Relaxed structures from a DFT study of Se on Si's site in Si (Fd-3m)

They can include metastable forms and reference structures, such as a clean host or a free molecule. Learned potentials proposed many of the starting structures, and made any amorphous part.

A periodic cell (SeSi53, charge +2), relaxed in r2SCAN:
54
Lattice="8.1665 -8.1665 0 8.1665 0 8.1665 0 -8.1665 8.1665" pbc="T T T"
Si 4.767 -3.4 2.041
Si 7.412 -6.056 2.123
Si 2.114 -0.754 2.125
Si 8.799 -10.222 3.418
Si 6.11 -7.536 3.418
Si 3.401 -4.766 3.385
Si 4.774 -6.101 4.742
Si 2.066 -3.392 4.741
Si 7.468 -3.409 4.741
Si 4.757 -0.7 4.742
Si 7.483 -8.851 4.791
Si 10.211 -6.12 4.788
Si 8.821 -12.907 6.101
Si 6.118 -10.216 6.139
Si 11.561 -10.196 6.123
Si 3.428 -7.516 6.101
Si 8.848 -7.485 6.133
Si 6.137 -4.771 6.123
Si 2.152 -6.016 7.388
Si 4.767 -3.399 7.446
Si 7.377 -0.786 7.39
Si 7.497 -11.554 7.49
Si 4.782 -8.837 7.491
Si 10.207 -8.843 7.479
Si 7.491 -6.125 7.479
Si 12.915 -6.132 7.49
Si 10.198 -3.413 7.49
Se 8.853 -15.645 8.801
Si 6.117 -12.921 8.819
Si 3.414 -10.216 8.82
Si 8.853 -10.196 8.847
Si 6.139 -7.479 8.847
Si 11.557 -7.489 8.848
Si 8.844 -4.773 8.848
Si 11.6 -12.901 8.894
Si 14.264 -10.234 8.898
Si 10.21 -11.541 10.204
Si 12.898 -8.85 10.206
Si 7.491 -8.843 10.195
Si 4.794 -6.122 10.205
Si 10.207 -6.125 10.197
Si 7.483 -3.432 10.206
Si 11.584 -15.605 11.583
Si 8.892 -12.917 11.582
Si 14.286 -12.926 11.594
Si 6.131 -10.201 11.552
Si 11.571 -10.214 11.594
Si 8.847 -7.484 11.554
Si 12.929 -11.57 12.942
Si 10.198 -8.836 12.91
Si 7.497 -6.133 12.91
Si 14.269 -15.622 14.267
Si 11.573 -12.923 14.307
Si 8.873 -10.228 14.267

A periodic cell (SeSi53), relaxed in r2SCAN:
54
Lattice="8.1665 -8.1665 0 8.1665 0 8.1665 0 -8.1665 8.1665" pbc="T T T"
Si 4.759 -3.407 2.036
Si 7.335 -5.97 2.099
Si 2.187 -0.831 2.092
Si 8.844 -10.229 3.401
Si 6.106 -7.489 3.4
Si 3.401 -4.767 3.404
Si 7.483 -8.851 4.728
Si 10.198 -6.133 4.729
Si 4.755 -6.129 4.763
Si 2.038 -3.414 4.762
Si 7.475 -3.403 4.759
Si 4.759 -0.69 4.759
Si 8.816 -12.937 6.118
Si 6.123 -10.207 6.104
Si 11.561 -10.213 6.125
Si 3.396 -7.515 6.118
Si 8.84 -7.492 6.106
Si 6.121 -4.771 6.125
Si 2.089 -6.075 7.408
Si 7.406 -0.765 7.376
Si 7.469 -11.566 7.464
Si 4.766 -8.863 7.465
Si 10.199 -8.85 7.471
Si 7.483 -6.132 7.471
Si 12.921 -6.12 7.466
Si 4.753 -3.413 7.478
Si 10.213 -3.413 7.465
Si 6.087 -12.899 8.821
Si 3.433 -10.246 8.821
Si 8.836 -10.214 8.834
Si 6.12 -7.497 8.834
Si 11.562 -7.485 8.834
Si 8.848 -4.771 8.834
Se 8.826 -15.674 8.851
Si 11.563 -12.936 8.88
Si 14.279 -10.221 8.873
Si 10.194 -11.565 10.205
Si 7.475 -8.858 10.19
Si 12.915 -8.844 10.2
Si 4.769 -6.139 10.204
Si 10.211 -6.122 10.194
Si 7.489 -3.418 10.2
Si 8.842 -7.491 11.546
Si 11.577 -15.664 11.567
Si 8.834 -12.917 11.571
Si 14.288 -12.936 11.569
Si 6.118 -10.213 11.566
Si 11.562 -10.212 11.569
Si 12.923 -11.576 12.92
Si 10.199 -8.85 12.903
Si 7.482 -6.135 12.903
Si 14.282 -15.641 14.277
Si 11.557 -12.944 14.273
Si 8.861 -10.219 14.277

A periodic cell (SeSi53, charge +1, atomic moments summing to 0.3 μB), relaxed in r2SCAN:
54
Lattice="8.1665 -8.1665 0 8.1665 0 8.1665 0 -8.1665 8.1665" pbc="T T T"
Si 4.766 -3.4 2.044
Si 7.372 -6.004 2.112
Si 2.162 -0.795 2.112
Si 8.828 -10.222 3.413
Si 6.112 -7.506 3.413
Si 3.403 -4.764 3.398
Si 7.488 -8.846 4.762
Si 4.767 -6.112 4.757
Si 10.207 -6.124 4.761
Si 2.055 -3.4 4.757
Si 7.475 -3.401 4.754
Si 4.764 -0.69 4.755
Si 8.822 -12.918 6.112
Si 6.125 -10.207 6.124
Si 11.565 -10.201 6.127
Si 3.415 -7.511 6.112
Si 8.847 -7.485 6.124
Si 6.132 -4.767 6.127
Si 2.121 -6.044 7.4
Si 7.401 -0.766 7.389
Si 7.487 -11.556 7.482
Si 4.777 -8.846 7.482
Si 10.207 -8.842 7.478
Si 7.491 -6.125 7.478
Si 12.921 -6.123 7.483
Si 4.764 -3.402 7.467
Si 10.21 -3.411 7.482
Se 8.844 -15.656 8.832
Si 6.102 -12.903 8.825
Si 3.43 -10.23 8.825
Si 8.849 -10.2 8.844
Si 6.133 -7.484 8.844
Si 11.564 -7.485 8.845
Si 8.848 -4.768 8.845
Si 11.583 -12.916 8.889
Si 14.277 -10.222 8.887
Si 10.205 -11.55 10.207
Si 7.487 -8.846 10.196
Si 12.912 -8.843 10.208
Si 4.784 -6.127 10.208
Si 10.212 -6.121 10.199
Si 7.49 -3.42 10.207
Si 11.585 -15.633 11.579
Si 8.865 -12.913 11.58
Si 14.29 -12.928 11.584
Si 6.129 -10.203 11.562
Si 11.57 -10.21 11.584
Si 8.848 -7.484 11.554
Si 12.93 -11.569 12.934
Si 10.202 -8.84 12.91
Si 7.493 -6.131 12.91
Si 14.279 -15.628 14.277
Si 11.569 -12.931 14.292
Si 8.871 -10.22 14.276

A periodic cell (SeSi127), relaxed in r2SCAN:
128
Lattice="10.8887 -10.8887 0 10.8887 0 10.8887 0 -10.8887 10.8887" pbc="T T T"
Si 7.479 -6.119 2.039
Si 4.77 -3.409 2.039
Si 10.059 -8.685 2.147
Si 2.199 -0.831 2.144
Si 11.566 -12.949 3.416
Si 8.83 -10.21 3.415
Si 6.129 -7.487 3.403
Si 3.402 -4.76 3.402
Si 10.209 -11.569 4.756
Si 7.482 -8.848 4.769
Si 12.932 -8.845 4.754
Si 4.765 -6.124 4.759
Si 10.207 -6.12 4.771
Si 2.042 -3.407 4.769
Si 7.486 -3.403 4.759
Si 4.768 -0.681 4.77
Si 11.566 -15.654 6.134
Si 8.848 -12.931 6.122
Si 14.287 -12.926 6.125
Si 6.124 -10.212 6.134
Si 11.571 -10.207 6.119
Si 3.404 -7.485 6.129
Si 8.851 -7.491 6.125
Si 6.125 -4.764 6.128
Si 10.205 -14.289 7.486
Si 7.488 -11.573 7.486
Si 12.929 -11.567 7.485
Si 4.761 -8.846 7.488
Si 10.211 -8.849 7.485
Si 15.65 -8.843 7.485
Si 2.044 -6.128 7.489
Si 7.489 -6.128 7.483
Si 12.933 -6.128 7.484
Si 4.761 -3.4 7.483
Si 10.205 -3.401 7.488
Si 7.488 -0.684 7.488
Si 11.546 -18.37 8.837
Si 14.292 -15.655 8.85
Si 8.839 -15.647 8.845
Si 6.131 -12.939 8.846
Si 11.567 -12.928 8.847
Si 17.015 -12.932 8.85
Si 3.408 -10.231 8.837
Si 8.849 -10.211 8.847
Si 14.29 -10.206 8.846
Si 6.123 -7.486 8.849
Si 11.572 -7.488 8.847
Si 8.846 -4.763 8.85
Si 2.111 -8.776 10.117
Si 10.129 -0.763 10.098
Si 10.201 -17.004 10.199
Si 7.483 -14.294 10.211
Si 12.929 -14.291 10.204
Si 4.774 -11.576 10.199
Si 10.207 -11.571 10.208
Si 15.652 -11.569 10.203
Si 7.487 -8.848 10.203
Si 12.931 -8.847 10.207
Si 18.368 -8.839 10.198
Si 4.762 -6.127 10.209
Si 10.21 -6.126 10.203
Si 15.654 -6.124 10.209
Si 7.487 -3.402 10.21
Si 12.938 -3.41 10.198
Si 8.812 -18.337 11.547
Si 3.44 -12.966 11.546
Se 11.566 -21.101 11.578
Si 14.292 -18.374 11.591
Si 6.123 -15.655 11.581
Si 17.013 -15.653 11.583
Si 11.565 -15.65 11.566
Si 8.845 -12.932 11.57
Si 14.29 -12.929 11.567
Si 19.734 -12.932 11.588
Si 6.128 -10.213 11.566
Si 11.569 -10.209 11.571
Si 17.01 -10.203 11.565
Si 8.849 -7.488 11.567
Si 14.293 -7.485 11.569
Si 11.575 -4.767 11.565
Si 12.926 -17.006 12.931
Si 10.206 -14.291 12.93
Si 15.648 -14.288 12.931
Si 7.486 -11.571 12.93
Si 12.931 -11.571 12.93
Si 18.368 -11.562 12.929
Si 4.772 -8.852 12.93
Si 10.207 -8.847 12.929
Si 15.652 -8.844 12.93
Si 7.49 -6.129 12.931
Si 12.934 -6.126 12.929
Si 10.214 -3.409 12.929
Si 14.314 -21.094 14.306
Si 17.014 -18.377 14.294
Si 11.573 -18.349 14.308
Si 8.848 -15.657 14.291
Si 14.29 -15.652 14.295
Si 19.737 -15.653 14.293
Si 6.12 -12.93 14.291
Si 11.569 -12.931 14.293
Si 17.014 -12.929 14.293
Si 8.846 -10.208 14.293
Si 14.291 -10.208 14.292
Si 11.57 -7.487 14.291
Si 15.651 -17.015 15.649
Si 18.376 -14.291 15.65
Si 12.926 -14.294 15.653
Si 10.205 -11.573 15.651
Si 15.653 -11.567 15.652
Si 7.483 -8.852 15.653
Si 12.935 -8.843 15.651
Si 10.211 -6.125 15.651
Si 17.012 -21.097 17.024
Si 14.291 -18.374 17.011
Si 19.732 -18.373 17.008
Si 11.567 -15.653 17.024
Si 17.013 -15.653 17.012
Si 8.846 -12.931 17.017
Si 14.293 -12.935 17.008
Si 11.569 -10.208 17.005
Si 18.374 -17.014 18.371
Si 15.653 -14.293 18.371
Si 12.933 -11.572 18.357
Si 10.206 -8.845 18.358
Si 19.728 -21.077 19.72
Si 17.008 -18.368 19.734
Si 14.298 -15.66 19.733
Si 11.591 -12.94 19.719

A periodic cell (SeSi127, charge +2), relaxed in r2SCAN:
128
Lattice="10.8887 -10.8887 0 10.8887 0 10.8887 0 -10.8887 10.8887" pbc="T T T"
Si 10.113 -8.752 2.132
Si 7.477 -6.118 2.059
Si 4.772 -3.412 2.059
Si 2.139 -0.778 2.135
Si 11.537 -12.95 3.424
Si 8.828 -10.24 3.422
Si 6.115 -7.491 3.4
Si 3.398 -4.773 3.4
Si 10.206 -11.571 4.787
Si 7.48 -8.834 4.769
Si 12.93 -8.848 4.788
Si 4.765 -6.124 4.765
Si 10.193 -6.12 4.77
Si 2.056 -3.41 4.77
Si 7.483 -3.406 4.766
Si 4.77 -0.697 4.77
Si 11.56 -15.652 6.125
Si 8.839 -12.938 6.133
Si 14.287 -12.928 6.133
Si 6.126 -10.217 6.125
Si 11.568 -10.21 6.138
Si 3.4 -7.489 6.117
Si 8.85 -7.49 6.132
Si 6.124 -4.765 6.126
Si 10.209 -14.291 7.491
Si 7.487 -11.569 7.491
Si 12.929 -11.57 7.494
Si 4.771 -8.833 7.478
Si 10.208 -8.849 7.494
Si 15.649 -8.849 7.491
Si 2.057 -6.117 7.478
Si 7.485 -6.125 7.485
Si 12.928 -6.128 7.491
Si 4.764 -3.404 7.485
Si 10.192 -3.412 7.478
Si 7.477 -0.697 7.478
Si 11.539 -18.353 8.826
Si 8.84 -15.649 8.844
Si 14.289 -15.646 8.85
Si 6.128 -12.937 8.844
Si 3.423 -10.237 8.828
Si 8.847 -10.211 8.85
Si 6.131 -7.489 8.85
Si 8.848 -4.772 8.85
Si 11.566 -12.93 8.85
Si 17.006 -12.929 8.85
Si 14.289 -10.207 8.85
Si 11.57 -7.488 8.85
Si 2.125 -8.762 10.12
Si 10.12 -0.767 10.117
Si 10.21 -16.994 10.21
Si 7.489 -14.289 10.212
Si 12.931 -14.285 10.209
Si 4.784 -11.567 10.21
Si 10.209 -11.568 10.211
Si 15.644 -11.572 10.209
Si 7.493 -8.846 10.209
Si 12.927 -8.85 10.211
Si 18.351 -8.85 10.209
Si 4.77 -6.119 10.195
Si 10.206 -6.133 10.209
Si 15.648 -6.129 10.213
Si 7.479 -3.41 10.195
Si 12.927 -3.425 10.21
Si 8.821 -18.351 11.536
Si 3.426 -12.956 11.537
Se 11.569 -21.101 11.585
Si 14.308 -18.358 11.597
Si 6.124 -15.653 11.56
Si 17.013 -15.653 11.578
Si 11.572 -15.642 11.57
Si 8.849 -12.928 11.57
Si 14.29 -12.93 11.574
Si 19.718 -12.948 11.598
Si 6.136 -10.206 11.569
Si 11.568 -10.209 11.571
Si 17.002 -10.213 11.57
Si 8.847 -7.487 11.574
Si 14.288 -7.489 11.57
Si 11.565 -4.775 11.57
Si 12.931 -16.996 12.931
Si 10.211 -14.286 12.93
Si 15.65 -14.292 12.932
Si 7.492 -11.567 12.93
Si 12.928 -11.569 12.93
Si 18.355 -11.572 12.932
Si 15.645 -8.851 12.93
Si 4.782 -8.847 12.931
Si 10.209 -8.849 12.93
Si 7.487 -6.128 12.932
Si 12.926 -6.132 12.93
Si 10.206 -3.422 12.931
Si 14.31 -21.065 14.313
Si 11.6 -18.357 14.312
Si 17.018 -18.37 14.3
Si 19.729 -15.658 14.3
Si 8.85 -15.644 14.288
Si 14.296 -15.649 14.3
Si 6.134 -12.928 14.288
Si 11.571 -12.929 14.291
Si 17.007 -12.937 14.3
Si 8.849 -10.206 14.291
Si 14.289 -10.212 14.291
Si 11.566 -7.489 14.291
Si 10.208 -11.569 15.647
Si 12.929 -8.849 15.647
Si 15.653 -17.013 15.656
Si 12.928 -14.29 15.652
Si 18.372 -14.294 15.656
Si 15.649 -11.569 15.653
Si 7.488 -8.85 15.652
Si 10.209 -6.129 15.653
Si 17.011 -21.089 17.013
Si 14.297 -18.368 17.021
Si 19.729 -18.37 17.012
Si 11.577 -15.655 17.013
Si 17.012 -15.653 17.017
Si 8.848 -12.929 17.005
Si 14.295 -12.936 17.012
Si 11.569 -10.209 17.003
Si 18.373 -17.014 18.376
Si 15.652 -14.292 18.376
Si 12.928 -11.568 18.358
Si 10.209 -8.85 18.357
Si 19.712 -21.067 19.715
Si 17.007 -18.369 19.732
Si 14.297 -15.658 19.732
Si 11.598 -12.953 19.715

A periodic cell (SeSi127), relaxed in r2SCAN:
128
Lattice="10.8887 -10.8887 0 10.8887 0 10.8887 0 -10.8887 10.8887" pbc="T T T"
Si 7.48 -6.119 2.046
Si 4.768 -3.408 2.045
Si 10.095 -8.734 2.161
Si 2.157 -0.795 2.153
Si 11.55 -12.942 3.415
Si 8.832 -10.226 3.418
Si 6.123 -7.488 3.401
Si 3.4 -4.765 3.4
Si 10.204 -11.573 4.774
Si 7.482 -8.847 4.765
Si 12.933 -8.844 4.774
Si 4.763 -6.125 4.765
Si 10.207 -6.12 4.767
Si 2.043 -3.404 4.764
Si 7.485 -3.403 4.766
Si 4.767 -0.683 4.765
Si 11.566 -15.652 6.123
Si 8.842 -12.935 6.128
Si 14.287 -12.926 6.123
Si 6.124 -10.21 6.123
Si 11.569 -10.208 6.125
Si 3.402 -7.487 6.128
Si 8.85 -7.489 6.122
Si 6.124 -4.765 6.127
Si 10.208 -14.293 7.487
Si 7.485 -11.569 7.486
Si 12.929 -11.569 7.488
Si 4.767 -8.848 7.484
Si 10.208 -8.848 7.488
Si 15.653 -8.847 7.487
Si 2.042 -6.122 7.484
Si 7.488 -6.127 7.487
Si 12.93 -6.124 7.486
Si 4.762 -3.401 7.486
Si 10.208 -3.407 7.484
Si 7.483 -0.683 7.484
Si 11.556 -18.362 8.832
Si 8.844 -15.653 8.842
Si 14.291 -15.654 8.848
Si 6.127 -12.934 8.841
Si 11.569 -12.931 8.846
Si 17.015 -12.93 8.849
Si 3.417 -10.224 8.831
Si 8.846 -10.209 8.846
Si 14.292 -10.208 8.846
Si 6.122 -7.487 8.848
Si 11.57 -7.485 8.846
Si 8.847 -4.762 8.848
Si 2.143 -8.754 10.112
Si 10.111 -0.785 10.109
Si 10.208 -17.007 10.206
Si 7.489 -14.29 10.207
Si 12.931 -14.292 10.207
Si 4.773 -11.572 10.204
Si 10.209 -11.569 10.207
Si 15.652 -11.571 10.208
Si 7.485 -8.847 10.207
Si 12.93 -8.848 10.206
Si 18.367 -8.846 10.206
Si 4.764 -6.124 10.211
Si 10.207 -6.126 10.207
Si 15.651 -6.128 10.207
Si 7.487 -3.402 10.21
Si 12.932 -3.414 10.204
Si 3.42 -12.948 11.549
Se 11.566 -21.094 11.562
Si 8.829 -18.357 11.554
Si 14.303 -18.364 11.586
Si 6.125 -15.652 11.559
Si 17.014 -15.651 11.568
Si 11.568 -15.649 11.569
Si 8.848 -12.928 11.567
Si 14.291 -12.931 11.568
Si 19.725 -12.941 11.587
Si 6.128 -10.209 11.568
Si 11.57 -10.208 11.568
Si 17.009 -10.208 11.569
Si 8.846 -7.486 11.568
Si 14.289 -7.488 11.567
Si 11.57 -4.769 11.568
Si 12.932 -17.007 12.932
Si 10.208 -14.288 12.931
Si 15.652 -14.292 12.929
Si 7.489 -11.569 12.931
Si 12.931 -11.571 12.929
Si 18.367 -11.57 12.932
Si 4.771 -8.846 12.932
Si 10.207 -8.847 12.929
Si 15.649 -8.848 12.932
Si 7.486 -6.125 12.928
Si 12.93 -6.129 12.931
Si 10.207 -3.412 12.932
Si 14.304 -21.078 14.305
Si 11.586 -18.359 14.308
Si 17.017 -18.372 14.291
Si 19.732 -15.655 14.291
Si 8.849 -15.65 14.29
Si 14.293 -15.65 14.291
Si 6.127 -12.929 14.289
Si 11.57 -12.929 14.291
Si 17.011 -12.932 14.291
Si 8.849 -10.208 14.29
Si 14.289 -10.21 14.291
Si 11.568 -7.488 14.291
Si 15.653 -17.013 15.65
Si 12.93 -14.292 15.65
Si 18.373 -14.292 15.65
Si 10.207 -11.572 15.653
Si 15.654 -11.569 15.651
Si 7.486 -8.849 15.65
Si 12.932 -8.846 15.653
Si 10.209 -6.125 15.651
Si 17.014 -21.093 17.012
Si 14.295 -18.37 17.016
Si 19.734 -18.373 17.007
Si 11.572 -15.651 17.012
Si 17.013 -15.653 17.011
Si 8.848 -12.931 17.015
Si 14.293 -12.932 17.005
Si 11.569 -10.209 17.008
Si 18.376 -17.015 18.37
Si 15.652 -14.291 18.369
Si 12.934 -11.572 18.366
Si 10.207 -8.846 18.367
Si 19.722 -21.082 19.721
Si 17.013 -18.371 19.731
Si 14.296 -15.655 19.73
Si 11.586 -12.945 19.719

A periodic cell (SeSi127, charge +1, atomic moments summing to 0.3 μB), relaxed in r2SCAN:
128
Lattice="10.8887 -10.8887 0 10.8887 0 10.8887 0 -10.8887 10.8887" pbc="T T T"
Si 7.48 -6.12 2.052
Si 4.769 -3.409 2.052
Si 10.099 -8.739 2.154
Si 2.15 -0.789 2.15
Si 11.548 -12.952 3.423
Si 8.823 -10.229 3.424
Si 6.119 -7.489 3.403
Si 3.4 -4.77 3.403
Si 10.21 -11.567 4.774
Si 7.478 -8.839 4.774
Si 12.928 -8.849 4.776
Si 4.763 -6.126 4.769
Si 10.2 -6.119 4.773
Si 2.05 -3.41 4.774
Si 7.486 -3.403 4.769
Si 4.77 -0.689 4.773
Si 11.564 -15.655 6.129
Si 8.844 -12.932 6.125
Si 14.291 -12.93 6.133
Si 6.122 -10.213 6.129
Si 11.568 -10.209 6.133
Si 3.398 -7.491 6.124
Si 8.847 -7.486 6.132
Si 6.125 -4.764 6.128
Si 10.209 -14.287 7.487
Si 7.49 -11.567 7.486
Si 12.93 -11.57 7.491
Si 4.767 -8.84 7.486
Si 10.208 -8.847 7.491
Si 15.649 -8.849 7.487
Si 2.05 -6.122 7.486
Si 7.484 -6.124 7.491
Si 12.928 -6.129 7.487
Si 4.765 -3.405 7.491
Si 10.2 -3.408 7.485
Si 7.481 -0.689 7.486
Si 11.546 -18.359 8.834
Si 8.843 -15.647 8.842
Si 6.131 -12.934 8.841
Si 11.567 -12.928 8.85
Si 3.419 -10.233 8.832
Si 8.849 -10.21 8.85
Si 14.289 -10.207 8.85
Si 11.57 -7.489 8.85
Si 14.288 -15.65 8.854
Si 17.01 -12.928 8.854
Si 6.127 -7.489 8.853
Si 8.849 -4.767 8.853
Si 2.134 -8.759 10.116
Si 10.118 -0.774 10.115
Si 10.205 -16.999 10.209
Si 7.488 -14.289 10.21
Si 12.93 -14.286 10.211
Si 4.779 -11.572 10.209
Si 10.21 -11.568 10.212
Si 15.647 -11.569 10.21
Si 7.491 -8.848 10.21
Si 12.928 -8.85 10.212
Si 18.36 -8.845 10.209
Si 4.767 -6.122 10.204
Si 10.209 -6.13 10.21
Si 15.65 -6.127 10.211
Si 7.481 -3.408 10.204
Si 12.932 -3.419 10.208
Si 3.421 -12.949 11.549
Se 11.569 -21.094 11.561
Si 8.828 -18.357 11.551
Si 14.305 -18.36 11.593
Si 6.125 -15.653 11.566
Si 17.012 -15.654 11.576
Si 11.571 -15.647 11.57
Si 8.848 -12.929 11.57
Si 14.291 -12.93 11.573
Si 19.72 -12.946 11.591
Si 6.13 -10.206 11.57
Si 11.569 -10.209 11.574
Si 17.008 -10.211 11.57
Si 8.848 -7.487 11.573
Si 14.289 -7.488 11.57
Si 11.567 -4.77 11.57
Si 12.933 -17.001 12.934
Si 10.21 -14.288 12.93
Si 15.652 -14.291 12.931
Si 7.49 -11.567 12.93
Si 12.93 -11.569 12.932
Si 18.362 -11.572 12.933
Si 4.776 -8.845 12.933
Si 10.208 -8.847 12.932
Si 15.649 -8.85 12.93
Si 7.487 -6.126 12.931
Si 12.928 -6.129 12.93
Si 10.206 -3.415 12.933
Si 14.312 -21.075 14.311
Si 11.59 -18.353 14.312
Si 17.018 -18.37 14.296
Si 19.731 -15.657 14.296
Si 8.85 -15.647 14.291
Si 14.295 -15.647 14.297
Si 6.131 -12.927 14.291
Si 11.571 -12.93 14.293
Si 17.009 -12.934 14.296
Si 8.848 -10.206 14.292
Si 14.291 -10.21 14.292
Si 11.568 -7.486 14.292
Si 12.928 -8.85 15.65
Si 15.652 -17.014 15.653
Si 12.93 -14.291 15.653
Si 18.375 -14.291 15.652
Si 10.21 -11.567 15.65
Si 15.652 -11.568 15.653
Si 7.487 -8.848 15.653
Si 10.209 -6.125 15.653
Si 17.016 -21.092 17.017
Si 14.293 -18.372 17.015
Si 19.731 -18.369 17.011
Si 11.573 -15.65 17.017
Si 17.013 -15.652 17.011
Si 8.851 -12.926 17.013
Si 14.297 -12.935 17.01
Si 11.569 -10.208 17.012
Si 18.372 -17.011 18.374
Si 15.654 -14.293 18.374
Si 12.933 -11.573 18.362
Si 10.205 -8.845 18.363
Si 19.719 -21.074 19.722
Si 17.008 -18.371 19.73
Si 14.295 -15.658 19.73
Si 11.593 -12.948 19.72

A periodic cell (SeSi53, charge +2), relaxed in HSE06:
54
Lattice="8.1665 -8.1665 0 8.1665 0 8.1665 0 -8.1665 8.1665" pbc="T T T"
Si 4.767 -3.4 2.041
Si 7.412 -6.056 2.123
Si 2.114 -0.754 2.125
Si 8.799 -10.222 3.418
Si 6.11 -7.536 3.418
Si 3.401 -4.766 3.385
Si 4.774 -6.101 4.742
Si 2.066 -3.392 4.741
Si 7.468 -3.409 4.741
Si 4.757 -0.7 4.742
Si 7.483 -8.851 4.791
Si 10.211 -6.12 4.788
Si 8.821 -12.907 6.101
Si 6.118 -10.216 6.139
Si 11.561 -10.196 6.123
Si 3.428 -7.516 6.101
Si 8.848 -7.485 6.133
Si 6.137 -4.771 6.123
Si 2.152 -6.016 7.388
Si 4.767 -3.399 7.446
Si 7.377 -0.786 7.39
Si 7.497 -11.554 7.49
Si 4.782 -8.837 7.491
Si 10.207 -8.843 7.479
Si 7.491 -6.125 7.479
Si 12.915 -6.132 7.49
Si 10.198 -3.413 7.49
Se 8.853 -15.645 8.801
Si 6.117 -12.921 8.819
Si 3.414 -10.216 8.82
Si 8.853 -10.196 8.847
Si 6.139 -7.479 8.847
Si 11.557 -7.489 8.848
Si 8.844 -4.773 8.848
Si 11.6 -12.901 8.894
Si 14.264 -10.234 8.898
Si 10.21 -11.541 10.204
Si 12.898 -8.85 10.206
Si 7.491 -8.843 10.195
Si 4.794 -6.122 10.205
Si 10.207 -6.125 10.197
Si 7.483 -3.432 10.206
Si 11.584 -15.605 11.583
Si 8.892 -12.917 11.582
Si 14.286 -12.926 11.594
Si 6.131 -10.201 11.552
Si 11.571 -10.214 11.594
Si 8.847 -7.484 11.554
Si 12.929 -11.57 12.942
Si 10.198 -8.836 12.91
Si 7.497 -6.133 12.91
Si 14.269 -15.622 14.267
Si 11.573 -12.923 14.307
Si 8.873 -10.228 14.267

A periodic cell (SeSi53, charge +1, net moment 1 μB), relaxed in HSE06:
54
Lattice="8.1665 -8.1665 0 8.1665 0 8.1665 0 -8.1665 8.1665" pbc="T T T"
Si 4.766 -3.4 2.042
Si 7.364 -5.995 2.107
Si 2.17 -0.803 2.107
Si 8.835 -10.222 3.412
Si 6.112 -7.498 3.411
Si 3.404 -4.763 3.397
Si 7.491 -8.843 4.756
Si 4.763 -6.113 4.758
Si 10.205 -6.127 4.754
Si 2.053 -3.404 4.758
Si 7.477 -3.398 4.757
Si 4.767 -0.689 4.757
Si 8.823 -12.92 6.117
Si 6.128 -10.204 6.121
Si 11.566 -10.203 6.126
Si 3.413 -7.51 6.117
Si 8.848 -7.484 6.124
Si 6.13 -4.766 6.126
Si 2.108 -6.058 7.412
Si 7.414 -0.753 7.4
Si 7.485 -11.556 7.482
Si 4.777 -8.847 7.482
Si 10.208 -8.844 7.478
Si 7.489 -6.124 7.478
Si 12.921 -6.122 7.482
Si 4.764 -3.402 7.469
Si 10.211 -3.411 7.482
Se 8.843 -15.657 8.847
Si 6.098 -12.9 8.825
Si 3.432 -10.234 8.824
Si 8.847 -10.2 8.844
Si 6.133 -7.485 8.844
Si 11.564 -7.484 8.845
Si 8.849 -4.768 8.845
Si 11.579 -12.92 8.883
Si 14.28 -10.219 8.883
Si 10.202 -11.553 10.205
Si 7.487 -8.846 10.199
Si 12.917 -8.84 10.206
Si 4.78 -6.13 10.205
Si 10.211 -6.121 10.2
Si 7.493 -3.416 10.206
Si 11.586 -15.64 11.578
Si 8.858 -12.912 11.578
Si 14.289 -12.927 11.578
Si 6.127 -10.204 11.564
Si 11.572 -10.21 11.578
Si 8.848 -7.484 11.557
Si 12.931 -11.569 12.933
Si 10.205 -8.842 12.912
Si 7.491 -6.128 12.912
Si 14.282 -15.629 14.281
Si 11.566 -12.933 14.289
Si 8.87 -10.217 14.281

A periodic cell (SeSi53), relaxed in HSE06:
54
Lattice="8.1665 -8.1665 0 8.1665 0 8.1665 0 -8.1665 8.1665" pbc="T T T"
Si 4.759 -3.407 2.035
Si 7.331 -5.964 2.093
Si 2.195 -0.837 2.089
Si 8.852 -10.228 3.4
Si 6.107 -7.481 3.399
Si 3.399 -4.768 3.397
Si 7.485 -8.848 4.724
Si 10.197 -6.134 4.725
Si 4.751 -6.129 4.761
Si 2.039 -3.417 4.761
Si 7.476 -3.403 4.758
Si 4.761 -0.689 4.758
Si 8.818 -12.937 6.12
Si 6.127 -10.206 6.105
Si 11.56 -10.213 6.124
Si 3.395 -7.513 6.121
Si 8.841 -7.492 6.106
Si 6.12 -4.772 6.124
Si 2.078 -6.086 7.416
Si 7.419 -0.752 7.385
Si 7.47 -11.568 7.468
Si 4.765 -8.863 7.469
Si 10.2 -8.848 7.472
Si 7.485 -6.133 7.471
Si 12.922 -6.12 7.468
Si 4.753 -3.413 7.478
Si 10.213 -3.412 7.467
Si 6.084 -12.898 8.824
Si 3.433 -10.248 8.823
Si 8.836 -10.211 8.834
Si 6.121 -7.497 8.834
Si 11.564 -7.487 8.835
Si 8.847 -4.769 8.834
Se 8.827 -15.673 8.861
Si 11.559 -12.939 8.875
Si 14.281 -10.219 8.867
Si 10.19 -11.568 10.202
Si 7.476 -8.857 10.193
Si 12.921 -8.843 10.2
Si 4.765 -6.142 10.201
Si 10.208 -6.125 10.191
Si 7.49 -3.413 10.2
Si 8.842 -7.492 11.55
Si 11.577 -15.67 11.566
Si 8.829 -12.919 11.568
Si 14.286 -12.937 11.564
Si 6.117 -10.214 11.565
Si 11.563 -10.213 11.564
Si 12.925 -11.575 12.92
Si 10.2 -8.852 12.906
Si 7.481 -6.133 12.906
Si 14.282 -15.643 14.28
Si 11.556 -12.945 14.272
Si 8.858 -10.218 14.279
